Relaxed structures: Cd2Sn2As3Sb

One point defect at a time was put into Cd2Sn2As3Sb: Sn vacancy; Sn-on-Sb antisite. The perfect cell has 32 atoms. Its lattice was held, and the atoms relaxed.

A neutral Sn vacancy in Cd2Sn2As3Sb (C2), 32-atom cell, relaxed in r2SCAN:
31
Lattice="-2.8108 6.237 5.6032 -2.8108 -6.237 5.6032 13.7066 0 -0.0044" pbc="T T T"
Cd 11.465 -0.023 0.71
As 2.708 1.465 1.315
Sb 7.465 0.112 1.865
As 5.483 -1.54 2.61
As 12.311 1.502 2.71
Sn 10.173 -3.224 3.383
Sn 3.412 -0.08 3.354
Sn 10.197 2.92 3.395
As 1.38 -1.651 4.021
As 8.162 1.382 4.125
Cd 6.456 -2.832 4.666
Cd 6.222 3.129 4.74
Cd -0.6 0.027 4.783
Sb 10.909 -1.584 5.531
Sb 4.008 1.566 5.535
Sb 10.837 4.637 5.518
Cd 1.735 3.154 6.189
Cd 8.699 -0.055 6.346
Cd 1.598 -2.799 6.385
As 6.664 -1.687 7.018
As -0.102 1.434 6.998
As 6.626 4.613 6.992
Sn -2.147 2.944 7.641
Sn -2.124 -3.208 7.718
Sn 4.622 -0.126 7.679
As 9.442 1.517 8.349
As 2.537 -1.491 8.435
Sn 0.618 0.249 9.34
As -1.378 -1.567 9.644
As 5.326 1.444 9.711
Cd -3.445 -0.067 10.347

A neutral Sn vacancy in Cd2Sn2As3Sb (C2), 32-atom cell, relaxed in PBEsol:
31
Lattice="-2.7928 6.1953 5.5638 -2.7928 -6.1953 5.5638 13.6527 0 0.0125" pbc="T T T"
Cd 11.415 -0.026 0.726
Sb 7.432 0.105 1.816
As 5.467 -1.546 2.585
As 12.271 1.473 2.713
Sn 3.409 -0.071 3.336
Sn 10.137 -3.2 3.376
Sn 10.161 2.898 3.386
As 1.371 -1.629 4.007
As 8.126 1.355 4.096
Cd 6.462 -2.789 4.637
Cd 6.224 3.094 4.7
Cd -0.582 0.031 4.76
Sb 10.873 -1.543 5.508
Sb 3.999 1.591 5.503
Sb 10.8 4.624 5.499
Cd 1.718 3.121 6.164
Cd 1.574 -2.762 6.35
Cd 8.664 -0.05 6.31
As -0.091 -4.739 6.849
As 6.615 4.569 6.923
As 6.654 -1.664 6.973
As -0.081 1.402 6.975
Sn 4.606 -0.116 7.635
Sn -2.128 2.922 7.592
Sn -2.106 -3.186 7.661
As 9.414 1.489 8.305
As 2.527 -1.493 8.394
Sn 0.637 0.24 9.331
As -1.363 -1.562 9.602
As 5.312 1.435 9.678
Cd -3.42 -0.071 10.274

A neutral Sn-on-Sb antisite in Cd2Sn2As3Sb (C2), 32-atom cell, spin-polarized, relaxed in r2SCAN:
32
Lattice="-2.8108 6.237 5.6032 -2.8108 -6.237 5.6032 13.7066 0 -0.0044" pbc="T T T"
Cd 11.51 -0.039 0.726
As 2.738 1.462 1.421
Sn 7.545 -0.1 2.132
As 5.461 -1.625 2.77
As 12.286 1.473 2.764
Sn 10.226 -3.287 3.444
Sn 3.393 -0.145 3.423
Sn 10.226 2.961 3.438
As 1.332 -1.64 4.139
As 1.348 4.551 4.142
As 8.201 1.441 4.187
Cd -0.665 0.001 4.831
Cd 6.224 -3.056 4.863
Cd 6.227 3.102 4.864
Sn 4.043 -4.647 5.601
Sb -2.811 -1.634 5.603
Sb 4.043 1.492 5.601
Sb -2.811 4.612 5.603
Cd 1.861 -3.056 6.339
Cd 1.859 3.102 6.338
Cd 8.75 0.001 6.37
As -0.116 1.441 7.015
As 6.753 -1.64 7.063
As 6.737 4.551 7.06
Sn -2.141 -3.287 7.758
Sn 4.692 -0.145 7.779
Sn -2.141 2.961 7.764
As 2.624 -1.625 8.431
As -4.201 1.473 8.438
Sn 0.54 -0.1 9.069
As 5.348 1.462 9.781
Cd -3.425 -0.039 10.476

A neutral Sn-on-Sb antisite in Cd2Sn2As3Sb (C2), 32-atom cell, spin-polarized, relaxed in PBEsol:
32
Lattice="-2.7928 6.1953 5.5638 -2.7928 -6.1953 5.5638 13.6527 0 0.0125" pbc="T T T"
Cd 11.46 -0.042 0.734
As 2.736 1.451 1.399
Sn 7.511 -0.094 2.125
As 5.444 -1.635 2.76
As 12.237 1.443 2.758
Sn 10.192 -3.266 3.434
Sn 3.386 -0.144 3.408
Sn 10.187 2.941 3.431
As 1.324 -1.629 4.132
As 1.345 4.521 4.134
As 8.162 1.428 4.191
Cd 6.214 -3.038 4.837
Cd -0.656 0 4.794
Cd 6.21 3.083 4.84
Sn 4.034 -4.588 5.57
Sb -2.793 -1.604 5.564
Sb 4.034 1.505 5.57
Sb -2.793 4.602 5.564
Cd 1.853 -3.038 6.303
Cd 8.723 0 6.346
Cd 1.857 3.083 6.3
As -0.095 1.428 6.949
As 6.744 -1.629 7.008
As 6.722 4.521 7.006
Sn -2.125 -3.266 7.706
Sn 4.681 -0.144 7.731
Sn -2.12 2.941 7.709
As 2.623 -1.635 8.38
As -4.17 1.443 8.382
Sn 0.556 -0.094 9.015
As 5.331 1.451 9.741
Cd -3.393 -0.042 10.406
